Relaxed structures: CdIn2SiO6

In CdIn2SiO6, every Si atom was replaced by Ge or Sn. Each began in the structure of CdIn2SiO6, and the atoms and the lattice relaxed within its symmetry.

CdIn2GeO6 (P-6m2), held on the lattice of CdIn2SiO6, relaxed in PBE+D3(BJ) (VASP):
{"group": "P-6m2", "cell": {"a": 3.484, "c": 12.341}, "sites": [["Cd", "1c", "1/3", "2/3", 0], ["Ge", "1f", "2/3", "1/3", 0.5], ["In", "2g", 0, 0, 0.254], ["O", "1a", 0, 0, 0], ["O", "1b", 0, 0, 0.5], ["O", "2h", "1/3", "2/3", 0.1968], ["O", "2i", "2/3", "1/3", 0.3549]]}
